Relaxed structures: In5PAs2Sb2

Biaxial strain was applied to In5PAs2Sb2 in the (0001) plane. Positive strain is tensile. Indices refer to the conventional cell of the ordered crystal (R3m). The atoms and the rest of the lattice relaxed, so that the only stress is the imposed one.

In5PAs2Sb2 (R3m), relaxed in LDA (SIESTA):
{"group": "R3m", "cell": {"a": 4.375, "c": 53.672}, "sites": [["As", "3a", 0, 0, 0.5991], ["As", "3a", 0, 0, 0.9968], ["In", "3a", 0, 0, 0.1561], ["In", "3a", 0, 0, 0.3455], ["In", "3a", 0, 0, 0.5501], ["In", "3a", 0, 0, 0.751], ["In", "3a", 0, 0, 0.9477], ["P", "3a", 0, 0, 0.2034], ["Sb", "3a", 0, 0, 0.3977], ["Sb", "3a", 0, 0, 0.8028]]}

In5PAs2Sb2 (R3m), -1% biaxial strain in the (0001) plane, relaxed in PBE (VASP):
{"group": "R3m", "cell": {"a": 4.425, "c": 55.185}, "sites": [["As", "3a", 0, 0, 0.0035], ["As", "3a", 0, 0, 0.4012], ["In", "3a", 0, 0, 0.0521], ["In", "3a", 0, 0, 0.2488], ["In", "3a", 0, 0, 0.4498], ["In", "3a", 0, 0, 0.6544], ["In", "3a", 0, 0, 0.8436], ["P", "3a", 0, 0, 0.7969], ["Sb", "3a", 0, 0, 0.1973], ["Sb", "3a", 0, 0, 0.6024]]}

In5PAs2Sb2 (R3m), +1% biaxial strain in the (0001) plane, relaxed in PBE (VASP):
{"group": "R3m", "cell": {"a": 4.514, "c": 54.553}, "sites": [["As", "3a", 0, 0, 0.0032], ["As", "3a", 0, 0, 0.4008], ["In", "3a", 0, 0, 0.0524], ["In", "3a", 0, 0, 0.2492], ["In", "3a", 0, 0, 0.45], ["In", "3a", 0, 0, 0.6547], ["In", "3a", 0, 0, 0.844], ["P", "3a", 0, 0, 0.7967], ["Sb", "3a", 0, 0, 0.197], ["Sb", "3a", 0, 0, 0.602]]}

In5PAs2Sb2 (R3m), +2% biaxial strain in the (0001) plane, relaxed in PBE (VASP):
{"group": "R3m", "cell": {"a": 4.559, "c": 54.242}, "sites": [["As", "3a", 0, 0, 0.003], ["As", "3a", 0, 0, 0.4006], ["In", "3a", 0, 0, 0.0526], ["In", "3a", 0, 0, 0.2494], ["In", "3a", 0, 0, 0.4501], ["In", "3a", 0, 0, 0.6549], ["In", "3a", 0, 0, 0.8441], ["P", "3a", 0, 0, 0.7965], ["Sb", "3a", 0, 0, 0.1968], ["Sb", "3a", 0, 0, 0.6019]]}

In5PAs2Sb2 (R3m), +2% biaxial strain in the (0001) plane, relaxed in LDA (SIESTA):
{"group": "R3m", "cell": {"a": 4.462, "c": 52.982}, "sites": [["As", "3a", 0, 0, 0.0029], ["As", "3a", 0, 0, 0.4005], ["In", "3a", 0, 0, 0.0527], ["In", "3a", 0, 0, 0.2495], ["In", "3a", 0, 0, 0.4502], ["In", "3a", 0, 0, 0.6549], ["In", "3a", 0, 0, 0.8443], ["P", "3a", 0, 0, 0.7963], ["Sb", "3a", 0, 0, 0.1968], ["Sb", "3a", 0, 0, 0.6019]]}

In5PAs2Sb2 (R3m), +2% biaxial strain in the (0001) plane, other dimensions held, relaxed in PBE (VASP):
{"group": "R3m", "cell": {"a": 4.559, "c": 54.864}, "sites": [["As", "3a", 0, 0, 0.0031], ["As", "3a", 0, 0, 0.4008], ["In", "3a", 0, 0, 0.0525], ["In", "3a", 0, 0, 0.2493], ["In", "3a", 0, 0, 0.45], ["In", "3a", 0, 0, 0.6547], ["In", "3a", 0, 0, 0.844], ["P", "3a", 0, 0, 0.7967], ["Sb", "3a", 0, 0, 0.1969], ["Sb", "3a", 0, 0, 0.6019]]}
